Relaxed structures: TiNb2WAl12

One point defect at a time was put into TiNb2WAl12: Ti-on-Al antisite (next to 8 Al, 2 Ti and 2 W); W-on-Nb antisite (site 2 of 2); C interstitial. The perfect cell has 48 atoms. Its lattice was held, and the atoms relaxed.

TiNb2WAl12 (Cmm2), relaxed in r2SCAN:
{"group": "Cmm2", "cell": {"a": 5.397, "b": 8.485, "c": 10.792}, "sites": [["Al", "2a", 0, 0, 0.253], ["Al", "2a", 0, 0, 0.7474], ["Al", "2b", 0, 0.5, 0.0009], ["Al", "2b", 0, 0.5, 0.4985], ["Al", "4c", 0.25, 0.25, 0.1263], ["Al", "4c", 0.25, 0.25, 0.3753], ["Al", "4c", 0.25, 0.25, 0.6235], ["Al", "4c", 0.25, 0.25, 0.875], ["Nb", "2a", 0, 0, 0.0028], ["Nb", "2b", 0, 0.5, 0.7516], ["Ti", "2a", 0, 0, 0.498], ["W", "2b", 0, 0.5, 0.2475]]}

TiNb2WAl12 (Cmm2), relaxed in PBEsol:
{"group": "Cmm2", "cell": {"a": 5.385, "b": 8.481, "c": 10.767}, "sites": [["Al", "2a", 0, 0, 0.253], ["Al", "2a", 0, 0, 0.7474], ["Al", "2b", 0, 0.5, 0.0008], ["Al", "2b", 0, 0.5, 0.4987], ["Al", "4c", 0.25, 0.25, 0.1261], ["Al", "4c", 0.25, 0.25, 0.3753], ["Al", "4c", 0.25, 0.25, 0.6236], ["Al", "4c", 0.25, 0.25, 0.875], ["Nb", "2a", 0, 0, 0.0026], ["Nb", "2b", 0, 0.5, 0.7516], ["Ti", "2a", 0, 0, 0.4981], ["W", "2b", 0, 0.5, 0.2476]]}

A neutral Ti-on-Al antisite (next to 8 Al, 2 Ti and 2 W) in TiNb2WAl12 (Cmm2), 48-atom cell, relaxed in r2SCAN:
48
Lattice="0 -8.4853 0 -8.0956 -4.2426 0 0 0 -10.7916" pbc="T T T"
Nb -5.395 -8.495 -10.77
Al -2.699 -8.485 -10.788
Nb -0.002 -8.476 -10.77
Al -5.396 -4.242 -10.787
Nb -2.699 -4.243 -10.759
Al -0.001 -4.244 -10.787
Al -6.746 -6.364 -9.471
Al -6.746 -10.607 -9.426
Al -4.05 -6.379 -9.425
Al -1.352 -6.36 -9.43
Al -4.045 -2.125 -9.43
Al -1.347 -2.107 -9.425
W -8.085 -8.463 -8.117
Al -5.392 -8.468 -8.055
W -2.699 -8.485 -8.124
W -5.407 -4.265 -8.117
Al -2.699 -4.243 -8.055
Al -0.005 -0.017 -8.055
Ti -6.746 -6.364 -6.761
Al -1.341 -6.353 -6.752
Al -4.056 -2.132 -6.752
Al -6.746 -10.607 -6.746
Al -4.023 -6.371 -6.74
Al -1.374 -2.114 -6.74
Ti -5.406 -8.468 -5.416
Al -2.699 -8.485 -5.414
Al -8.086 -8.435 -5.409
Ti -8.087 -4.26 -5.416
Al -5.407 -4.293 -5.409
Ti -2.699 -4.243 -5.406
Al -6.746 -10.607 -4.062
Al -4.052 -10.605 -4.058
Al -6.746 -6.364 -4.054
Al -4.051 -6.351 -4.061
Al -1.345 -6.366 -4.058
Al -1.346 -2.135 -4.061
Al -5.401 -8.475 -2.713
Nb -2.699 -8.485 -2.691
Al -8.092 -4.253 -2.713
Nb -0.005 -4.258 -2.671
Nb -5.392 -4.227 -2.671
Al -2.699 -4.243 -2.716
Al -6.746 -6.364 -1.361
Al -6.746 -10.607 -1.348
Al -4.046 -6.363 -1.346
Al -1.351 -6.366 -1.349
Al -4.046 -2.12 -1.349
Al -1.351 -2.122 -1.346

A neutral Ti-on-Al antisite (next to 8 Al, 2 Ti and 2 W) in TiNb2WAl12 (Cmm2), 48-atom cell, relaxed in PBEsol:
48
Lattice="0 -8.4807 0 -8.0771 -4.2403 0 0 0 -10.7672" pbc="T T T"
Al -2.692 -8.481 -10.765
Al -5.384 -4.241 -10.762
Al -0.001 -4.24 -10.762
Nb -5.383 -8.49 -10.748
Nb -0.002 -8.471 -10.748
Nb -2.692 -4.24 -10.737
Al -6.731 -10.601 -9.405
Al -6.731 -6.36 -9.445
Al -4.039 -6.376 -9.407
Al -1.348 -6.357 -9.41
Al -4.037 -2.124 -9.41
Al -1.346 -2.105 -9.407
W -8.067 -8.454 -8.095
W -2.692 -8.481 -8.106
W -5.395 -4.267 -8.095
Al -5.382 -8.458 -8.036
Al -2.692 -4.24 -8.037
Al -0.003 -0.023 -8.036
Al -6.731 -10.601 -6.73
Ti -6.731 -6.36 -6.747
Al -4.019 -6.366 -6.724
Al -1.338 -6.351 -6.735
Al -4.046 -2.13 -6.735
Al -1.366 -2.114 -6.724
Ti -5.393 -8.461 -5.403
Al -2.692 -8.481 -5.401
Al -8.066 -8.426 -5.397
Ti -8.068 -4.26 -5.403
Al -5.396 -4.295 -5.397
Ti -2.692 -4.24 -5.392
Al -6.731 -10.601 -4.053
Al -4.044 -10.6 -4.049
Al -6.731 -6.36 -4.049
Al -1.34 -6.362 -4.049
Al -4.039 -6.346 -4.049
Al -1.346 -2.135 -4.049
Al -5.388 -8.47 -2.708
Nb -2.692 -8.481 -2.685
Al -8.074 -4.251 -2.708
Nb -0.005 -4.256 -2.665
Nb -5.38 -4.225 -2.665
Al -2.692 -4.24 -2.71
Al -6.731 -6.36 -1.358
Al -6.731 -10.601 -1.345
Al -4.036 -6.359 -1.342
Al -1.348 -6.362 -1.346
Al -4.037 -2.119 -1.346
Al -1.348 -2.121 -1.342

A neutral W-on-Nb antisite (site 2 of 2) in TiNb2WAl12 (Cmm2), 48-atom cell, relaxed in r2SCAN:
{"group": "Cmm2", "cell": {"a": 8.485, "b": 16.191, "c": 10.792}, "sites": [["Al", "2a", 0, 0, 0], ["Al", "2a", 0, 0, 0.4995], ["Al", "2b", 0, 0.5, 0.2528], ["Al", "2b", 0, 0.5, 0.747], ["Al", "4c", 0.25, 0.25, 0.125], ["Al", "4c", 0.25, 0.25, 0.3766], ["Al", "4c", 0.25, 0.25, 0.6249], ["Al", "4c", 0.25, 0.25, 0.8737], ["Al", "4e", 0, 0.1659, 0.2528], ["Al", "4e", 0, 0.1666, 0.7468], ["Al", "4e", 0, 0.3332, 0.9991], ["Al", "4e", 0, 0.3333, 0.5017], ["Al", "8f", 0.2493, 0.083, 0.3761], ["Al", "8f", 0.2494, 0.0831, 0.1254], ["Al", "8f", 0.2494, 0.0833, 0.6244], ["Al", "8f", 0.2497, 0.0833, 0.8739], ["Nb", "2b", 0, 0.5, 0.9983], ["Nb", "4e", 0, 0.1663, 0.9981], ["Nb", "4e", 0, 0.3336, 0.2481], ["Ti", "2b", 0, 0.5, 0.5014], ["Ti", "4e", 0, 0.1664, 0.5015], ["W", "2a", 0, 0, 0.2468], ["W", "2a", 0, 0, 0.7527], ["W", "4e", 0, 0.3334, 0.7529]]}

A neutral W-on-Nb antisite (site 2 of 2) in TiNb2WAl12 (Cmm2), 48-atom cell, relaxed in PBEsol:
{"group": "Cmm2", "cell": {"a": 8.481, "b": 16.154, "c": 10.767}, "sites": [["Al", "2a", 0, 0, 0], ["Al", "2a", 0, 0, 0.4995], ["Al", "2b", 0, 0.5, 0.2528], ["Al", "2b", 0, 0.5, 0.7471], ["Al", "4c", 0.25, 0.25, 0.125], ["Al", "4c", 0.25, 0.25, 0.3765], ["Al", "4c", 0.25, 0.25, 0.6249], ["Al", "4c", 0.25, 0.25, 0.8739], ["Al", "4e", 0, 0.166, 0.2527], ["Al", "4e", 0, 0.1666, 0.7469], ["Al", "4e", 0, 0.3332, 0.9992], ["Al", "4e", 0, 0.3333, 0.5015], ["Al", "8f", 0.2494, 0.0831, 0.3761], ["Al", "8f", 0.2495, 0.0833, 0.6243], ["Al", "8f", 0.2495, 0.0831, 0.1254], ["Al", "8f", 0.2497, 0.0833, 0.874], ["Nb", "2b", 0, 0.5, 0.9985], ["Nb", "4e", 0, 0.1664, 0.9982], ["Nb", "4e", 0, 0.3336, 0.2481], ["Ti", "2b", 0, 0.5, 0.5013], ["Ti", "4e", 0, 0.1665, 0.5014], ["W", "2a", 0, 0, 0.247], ["W", "2a", 0, 0, 0.7526], ["W", "4e", 0, 0.3333, 0.7528]]}

A neutral C interstitial in TiNb2WAl12 (Cmm2), 48-atom cell, relaxed in r2SCAN:
49
Lattice="0 -8.4853 0 -8.0956 -4.2426 0 0 0 -10.7916" pbc="T T T"
Al -2.701 -8.485 -10.784
Nb -8.093 -4.243 -10.76
Al -0.015 -4.243 -10.767
Nb -5.412 -8.485 -10.731
Al -5.409 -4.243 -10.738
Nb -2.71 -4.243 -10.747
Al -6.752 -10.609 -9.402
Al -6.752 -6.362 -9.402
Al -4.04 -6.364 -9.425
Al -1.345 -6.366 -9.428
Al -4.04 -2.122 -9.425
Al -1.345 -2.12 -9.428
W -2.63 -8.485 -8.171
Al -5.507 -8.485 -8.087
W -5.39 -4.243 -8.058
Al -2.708 -4.243 -8.056
W -0.036 -4.243 -8.109
Al -8.082 -4.243 -8.046
Al -6.824 -10.622 -6.692
C -4.11 -8.485 -6.711
Al -1.375 -6.364 -6.742
Al -6.824 -6.349 -6.692
Al -4.085 -6.321 -6.703
Al -4.085 -2.164 -6.703
Al -1.375 -2.122 -6.742
Ti -0.045 -8.485 -5.395
Al -5.46 -4.243 -5.35
Ti -2.775 -4.243 -5.409
Al -0.096 -4.243 -5.398
Ti -5.505 -8.485 -5.32
Al -2.692 -8.485 -5.327
Al -6.791 -10.619 -4.018
Al -4.101 -10.624 -3.99
Al -6.791 -6.352 -4.018
Al -1.392 -6.36 -4.043
Al -4.101 -6.347 -3.99
Al -1.392 -2.125 -4.043
Al -5.416 -8.485 -2.657
Al -0.028 -8.485 -2.701
Al -2.724 -4.243 -2.702
Nb -0.014 -4.243 -2.667
Nb -2.722 -8.485 -2.648
Nb -5.425 -4.243 -2.632
Al -6.763 -10.611 -1.314
Al -4.064 -10.611 -1.314
Al -6.763 -6.36 -1.314
Al -4.064 -6.36 -1.314
Al -1.363 -6.359 -1.337
Al -1.363 -2.126 -1.337

A neutral C interstitial in TiNb2WAl12 (Cmm2), 48-atom cell, relaxed in PBEsol:
49
Lattice="0 -8.4807 0 -8.0771 -4.2403 0 0 0 -10.7672" pbc="T T T"
Al -2.696 -8.481 -10.761
Nb -5.402 -8.481 -10.71
Al -5.398 -4.24 -10.714
Nb -2.707 -4.24 -10.725
Al -0.017 -4.24 -10.743
Nb 0 0 -10.741
Al -6.739 -10.605 -9.385
Al -6.739 -6.356 -9.385
Al -4.033 -6.361 -9.402
Al -1.343 -6.362 -9.408
Al -4.033 -2.12 -9.402
Al -1.343 -2.118 -9.408
Al -5.499 -8.481 -8.073
W -2.623 -8.481 -8.149
W -0.038 -4.24 -8.09
Al -8.06 -4.24 -8.032
W -5.376 -4.24 -8.037
Al -2.702 -4.24 -8.039
Al -6.805 -10.615 -6.679
C -4.093 -8.481 -6.7
Al -1.372 -6.361 -6.724
Al -6.805 -6.346 -6.679
Al -4.077 -6.316 -6.684
Al -4.077 -2.164 -6.684
Al -1.372 -2.119 -6.724
Ti -0.044 -8.481 -5.383
Ti -2.768 -4.24 -5.395
Al -0.093 -4.24 -5.384
Ti -5.488 -8.481 -5.311
Al -2.68 -8.481 -5.307
Al -5.447 -4.24 -5.335
Al -6.774 -10.61 -4.009
Al -4.089 -10.617 -3.981
Al -6.774 -6.351 -4.009
Al -1.387 -6.355 -4.032
Al -4.089 -6.344 -3.981
Al -1.387 -2.126 -4.032
Al -5.405 -8.481 -2.653
Al -0.028 -8.481 -2.696
Al -2.719 -4.24 -2.696
Nb -0.016 -4.24 -2.66
Nb -2.717 -8.481 -2.64
Nb -5.413 -4.24 -2.626
Al -6.749 -10.605 -1.312
Al -4.057 -10.605 -1.31
Al -6.749 -6.356 -1.312
Al -4.057 -6.356 -1.31
Al -1.362 -6.356 -1.333
Al -1.362 -2.125 -1.333
